Relaxed structures: V

In pure V, a fraction x of the V atoms was replaced by W. Every composition used one cell of 4 atoms, and the atoms and the lattice relaxed.

VW (Pm-3m), relaxed in AM05 (SIESTA):
{"group": "Pm-3m", "cell": {"a": 3.054}, "sites": [["V", "1b", 0.5, 0.5, 0.5], ["W", "1a", 0, 0, 0]]}
